Relaxed structures: GaAlPSb

In GaAlPSb, one Ga atom in 8 was replaced by Sn or Hg. All runs used one cell of 32 atoms, in which the atoms and the lattice relaxed.

Sn substituting for Ga in GaAlPSb (I212121), 1 in 8, relaxed in PBE (VASP):
32
Lattice="5.8808 0 -5.8768 5.9401 0 5.936 5.9105 -11.7543 0.0296" pbc="T T T"
P 8.862 -5.872 -4.373
Sb 11.806 -8.812 -4.349
Ga 7.373 -1.37 -2.965
Al 10.329 -10.454 -2.901
Al 7.394 -7.126 -2.888
Ga 10.329 -4.515 -2.901
P 5.786 -0.09 -1.569
Sb 8.851 -8.812 -1.453
P 11.795 -5.872 -1.429
P 5.912 -5.844 -1.436
Sb 2.93 -2.983 -1.418
Sb 8.859 -2.903 -1.406
Ga 7.388 -10.418 0.037
Ga 4.47 -7.18 0.047
Ga 10.307 -7.18 0.027
Al 7.388 -4.567 0.037
Al 4.387 -1.305 0.015
Sn 13.299 -10.503 0.067
Al 13.299 -4.659 0.067
Al 10.389 -1.305 0.059
P 8.862 -11.745 1.513
P 8.864 -5.844 1.51
Sb 11.846 -2.983 1.492
Sb 5.918 -2.903 1.48
Sb 11.759 -8.721 1.62
P 8.991 -0.09 1.643
Al 10.358 -10.507 3.005
Al 7.382 -7.126 2.962
Ga 10.358 -4.543 3.005
Ga 7.403 -1.37 3.039
Sb 8.958 -8.721 4.39
P 11.854 -11.745 4.497

Hg substituting for Ga in GaAlPSb (I212121), 1 in 8, relaxed in PBE (VASP):
32
Lattice="5.7915 0 -5.7946 5.8773 0 5.8803 5.8344 -11.9348 0.0429" pbc="T T T"
Sb 11.63 -8.953 -4.259
P 8.745 -5.976 -4.297
Ga 7.244 -1.382 -2.901
Al 10.189 -10.682 -2.844
Al 7.276 -7.238 -2.823
Ga 10.189 -4.597 -2.844
P 5.754 -0.087 -1.498
Sb 8.747 -8.953 -1.429
P 11.633 -5.976 -1.391
P 5.842 -5.905 -1.392
Sb 2.881 -3.037 -1.38
Sb 8.747 -2.94 -1.386
Ga 4.424 -7.292 0.039
Al 4.349 -1.322 0.009
Hg 13.127 -10.673 0.096
Ga 7.293 -10.573 0.054
Ga 10.161 -7.292 0.069
Al 13.127 -4.752 0.096
Al 7.293 -4.599 0.054
Al 10.237 -1.322 0.098
P 8.746 -11.933 1.513
P 8.743 -5.905 1.499
Sb 11.705 -3.037 1.488
Sb 5.839 -2.94 1.493
Sb 11.626 -8.838 1.611
P 8.832 -0.087 1.605
Al 7.31 -7.238 2.931
Al 10.232 -10.67 2.994
Ga 10.232 -4.606 2.994
Ga 7.342 -1.382 3.009
Sb 8.837 -8.838 4.376
P 11.718 -11.933 4.474
